Relaxed structures: CdHgSTe

Shear strain was applied to CdHgSTe between [1-100] and [0001]. The strain is the decrease of the right angle between them, in hundredths of a radian. Indices refer to the conventional cell of the ordered crystal (R3m). Only the atoms relaxed in the strained cells.

CdHgSTe (R3m), relaxed in PBEsol+D3 (SIESTA):
{"group": "R3m", "cell": {"a": 4.334, "c": 21.278}, "sites": [["Cd", "3a", 0, 0, 0.4902], ["Hg", "3a", 0, 0, 0.0092], ["S", "3a", 0, 0, 0.3733], ["Te", "3a", 0, 0, 0.8772]]}

CdHgSTe (R3m), +0.75% shear strain between [1-100] and [0001], relaxed in PBEsol (Quantum ESPRESSO):
{"group": "Cm", "cell": {"a": 7.578, "b": 4.375, "c": 7.582, "beta": 109.03}, "sites": [["Cd", "2a", 0.0092, 0.5, 0.5266], ["Hg", "2a", 0.491, 0.5, 0.977], ["S", "2a", 0.1253, 0.5, 0.8767], ["Te", "2a", 0.1245, 0, 0.3697]]}

CdHgSTe (R3m), +0.75% shear strain between [1-100] and [0001], relaxed in PBEsol+D3 (SIESTA):
{"group": "Cm", "cell": {"a": 7.506, "b": 4.334, "c": 7.503, "beta": 109.05}, "sites": [["Cd", "2a", 0.0109, 0.5, 0.5295], ["Hg", "2a", 0.4888, 0.5, 0.9722], ["S", "2a", 0.1256, 0.5, 0.88], ["Te", "2a", 0.1247, 0, 0.3683]]}

CdHgSTe (R3m), +1.5% shear strain between [1-100] and [0001], relaxed in PBEsol (Quantum ESPRESSO):
{"group": "Cm", "cell": {"a": 7.578, "b": 4.375, "c": 7.564, "beta": 108.65}, "sites": [["Cd", "2a", 0.0095, 0.5, 0.5266], ["Hg", "2a", 0.4898, 0.5, 0.977], ["S", "2a", 0.1251, 0.5, 0.8767], ["Te", "2a", 0.1257, 0, 0.3697]]}

CdHgSTe (R3m), +1.5% shear strain between [1-100] and [0001], relaxed in PBEsol+D3 (SIESTA):
{"group": "Cm", "cell": {"a": 7.507, "b": 4.334, "c": 7.485, "beta": 108.67}, "sites": [["Cd", "2a", 0.0117, 0.5, 0.5295], ["Hg", "2a", 0.4871, 0.5, 0.9723], ["S", "2a", 0.1247, 0.5, 0.88], ["Te", "2a", 0.1265, 0, 0.3682]]}

CdHgSTe (R3m), +2.25% shear strain between [1-100] and [0001], relaxed in PBEsol (Quantum ESPRESSO):
{"group": "Cm", "cell": {"a": 7.578, "b": 4.375, "c": 7.546, "beta": 108.26}, "sites": [["Cd", "2a", 0.0099, 0.5, 0.5266], ["Hg", "2a", 0.4884, 0.5, 0.977], ["S", "2a", 0.1248, 0.5, 0.8767], ["Te", "2a", 0.1269, 0, 0.3696]]}

CdHgSTe (R3m), +2.25% shear strain between [1-100] and [0001], relaxed in PBEsol+D3 (SIESTA):
{"group": "Cm", "cell": {"a": 7.507, "b": 4.334, "c": 7.468, "beta": 108.28}, "sites": [["Cd", "2a", 0.0127, 0.5, 0.5294], ["Hg", "2a", 0.4849, 0.5, 0.9725], ["S", "2a", 0.124, 0.5, 0.88], ["Te", "2a", 0.1284, 0, 0.3681]]}
